Crystal record: Cs2BaCl4 (I4/mmm)

Cs2BaCl4 was built from Cs2CaCl4 (I4/mmm) by replacing Ca by Ba.

r2SCAN: meta-GGA DFT (our DFT code), gave the structure
HSE06: hybrid DFT (our DFT code), relaxed for itself
PBEsol: plane-wave DFT (our DFT code), relaxed for itself

Computing times, on virtual CPUs of a shared AMD EPYC server
Method | k-points | One run
r2SCAN (our DFT code) | 5×5×5 | 67 s on 1 CPU
PBEsol (our DFT code) | 5×5×5 | 31 s on 1 CPU
r2SCAN+D4 (our DFT code) | 5×5×5 | 29 s on 1 CPU
PBE0 (VASP) | 3×3×3 | not given
HSE06 (our DFT code) | 3×3×3 | 54 s on 1 CPU
One run is the wall time to compute the 7-atom cell from scratch, at fixed geometry with those k-points, plus any analysis of its bands, orbitals and charges, which differs between methods. Semilocal runs correct the energies, forces and stresses of PBE0 (VASP) and HSE06 (our DFT code) for a coarse k-mesh, and a single run's time leaves them out.

A machine-learned potential finds that this structure, once disturbed, distorts and gains at least 31 meV per atom. The HSE06 k-mesh is coarse, which can put its gap about 0.05 eV off.

Band gap (eV): r2SCAN gives 5.29, HSE06 gives 5.86, PBEsol gives 4.64
Formation energy (eV/atom): r2SCAN gives −2.477, HSE06 gives −2.332, PBEsol gives −2.221
Volume per atom (Å³): r2SCAN gives 44.46, HSE06 gives 45.01, PBEsol gives 42.72
Harmonic-mean electron mass (m_e): r2SCAN gives 0.467, HSE06 gives 0.465, PBEsol gives 0.450
Mean electronic permittivity: r2SCAN gives 2.29, PBEsol gives 2.46
Highest TO phonon at Γ (cm⁻¹): r2SCAN gives 231, HSE06 gives 217, PBEsol gives 228

In r2SCAN the gap is direct; the valence edge is mainly Cl p; the conduction edge is mainly Cs s.

At 0 K, r2SCAN finds it unstable, with imaginary vibration at the zone centre (down to 38i cm⁻¹).

data_Cs2BaCl4
_symmetry_space_group_name_H-M 'I4/mmm'
_symmetry_Int_Tables_number 139
_cell_length_a 5.946
_cell_length_b 5.946
_cell_length_c 17.606
_cell_angle_alpha 90
_cell_angle_beta 90
_cell_angle_gamma 90
loop_
_atom_site_label
_atom_site_fract_x
_atom_site_fract_y
_atom_site_fract_z
Cl1 0 0.5 0
Cl2 0 0 0.1707
Ba1 0 0 0
Cs1 0 0 0.36

Ba has 6 Cl at 2.97 to 3.00 Å.